Computed properties of C14H4Br6N4 (P-1)

C14H4Br6N4 was built from C14H4F6N4 (P-1) by replacing F by Br.

How was it computed?
The geometry is from r2SCAN+D3(BJ) (our DFT code, 500 eV cutoff) under symmetry constraints. Values from the hybrid HSE06+D3(BJ) (our DFT code) follow a separate relaxation.

Computing times, on virtual CPUs of a shared AMD EPYC server
Method | k-points | One run
r2SCAN+D3(BJ) (our DFT code) | 5×3×3 | 92 s on 1 CPU
r2SCAN+D3(BJ)-ATM+SOC (our DFT code) | 5×3×3 | 63 s on 4 CPUs
DD-RSH-CAM (VASP) | 3×2×2 | not given
HSE06+D3(BJ) (our DFT code) | 4×2×2 | 70 s on 2 CPUs
HSE06+D3(BJ) (VASP) | 4×2×2 | not given
One run is the wall time to compute the 28-atom cell from scratch, at fixed geometry with those k-points, plus any analysis of its bands, orbitals and charges, which differs between methods. One run of DD-RSH-CAM (VASP) leaves out the run for its permittivity. Semilocal runs correct the energies, forces and stresses of HSE06+D3(BJ) (our DFT code) and HSE06+D3(BJ) (VASP) for a coarse k-mesh, and a single run's time leaves them out.

The cell's proportions changed by 44% as it relaxed. The formation energy's elemental references include the Br2 molecule and diamond-cubic C. HSE06+D3(BJ) (our DFT code): In tests on layered crystals, this functional made a layer's own lattice about 1% too small, and put the layers about 3% too close. The HSE06+D3(BJ) k-mesh is coarse, which can put its gap about 0.05 eV off.

Where are the atoms?
Triclinic, P-1 (No. 2), with a = 6.161 Å, b = 8.679 Å, c = 9.138 Å, α = 110.0°, β = 93.8°, γ = 109.7°
H 2i (0.215, 0.654, 0.465), 2i (0.373, 0.806, 0.286)
C 2i (0.019, 0.819, 0.559), 2i (0.172, 0.764, 0.460), 2i (0.258, 0.847, 0.362), 2i (0.804, 0.010, 0.647), 2i (0.043, 0.042, 0.449), 2i (0.203, 0.198, 0.255), 2i (0.296, 0.292, 0.144)
N 2i (0.064, 0.260, 0.342), 2i (0.278, 0.071, 0.256)
Br 2i (0.066, 0.368, 0.067), 2i (0.580, 0.501, 0.275), 2i (0.380, 0.144, 0.965)

What is known of its stability?
At 0 K, rVV10 in our DFT code finds no imaginary vibration at the zone centre. In r2SCAN+D3(BJ) it is unstable against its elements.

What does the calculation predict?
Property | r2SCAN+D3(BJ) | HSE06+D3(BJ)
Band gap (eV) | 2.03 | 3.00
Formation energy (eV/atom) | 0.030 | 0.064
Volume per atom (Å³) | 15.10 | 15.08
Bulk modulus (GPa) | 13 | 12

In r2SCAN+D3(BJ) the gap is indirect; the valence edge is mainly Br p and N p; the conduction edge is mainly C p and N p. The hybrid DD-RSH-CAM in the program VASP disagrees on the band gap, giving 4.33 eV.